LaInSe3 (R3m)

This crystal was modelled from YInSe3 (R3m) by replacing Y by La.

Method
r2SCAN+D3(BJ): meta-GGA DFT (VASP), gave the structure
HSE06+D3(BJ): hybrid DFT (VASP), at the r2SCAN+D3(BJ) geometry
rev-vdW-DF2: plane-wave DFT (VASP), relaxed for itself

Computing times, on virtual CPUs of a shared AMD EPYC server
Method | k-points | One run
r2SCAN+D3(BJ) (VASP) | 7×7×7 | 5.4 min on 1 CPU
rev-vdW-DF2 (VASP) | 7×7×7 | 3.1 min on 1 CPU
r2SCAN+rVV10 (VASP) | 7×7×7 | 9.1 min on 1 CPU
HSE06+D3(BJ) (VASP) | 4×4×4 | 4.2 min on 16 CPUs
HSEsol (VASP) | 4×4×4 | 3.8 min on 16 CPUs
One run is the wall time to compute the 5-atom cell from scratch, at fixed geometry with those k-points, plus any analysis of its bands, orbitals and charges, which differs between methods.

Properties
Band gap (eV): r2SCAN+D3(BJ) gives 0.90, HSE06+D3(BJ) gives 1.30, rev-vdW-DF2 gives 0.64
Formation energy (eV/atom): r2SCAN+D3(BJ) gives −1.419, rev-vdW-DF2 gives −1.184
Volume per atom (Å³): r2SCAN+D3(BJ) gives 31.08, rev-vdW-DF2 gives 31.15
Bulk modulus (GPa): r2SCAN+D3(BJ) gives 32, rev-vdW-DF2 gives 32
Harmonic-mean electron mass (m_e): r2SCAN+D3(BJ) gives 0.215, rev-vdW-DF2 gives 0.258

In r2SCAN+D3(BJ) the gap is direct; the valence edge is mainly Se p; the conduction edge is mainly In s and Se p. Local-orbital vdW-DF in the program SIESTA disagrees on the volume per atom, giving 34.26 Å³. The machine-learned potential PET-OMAD-S+D3(BJ) disagrees on the volume per atom, giving 28.74 Å³.

Stability
At 0 K, rev-vdW-DF2 finds no imaginary vibration at the zone centre.

Structure
data_LaInSe3
_symmetry_space_group_name_H-M 'R3m'
_symmetry_Int_Tables_number 160
_cell_length_a 4.299
_cell_length_b 4.299
_cell_length_c 29.131
_cell_angle_alpha 90
_cell_angle_beta 90
_cell_angle_gamma 120
loop_
_atom_site_label
_atom_site_fract_x
_atom_site_fract_y
_atom_site_fract_z
Se1 0 0 0.7262
Se2 0 0 0.5153
Se3 0 0 0.2799
La1 0 0 0.9979
In1 0 0 0.8134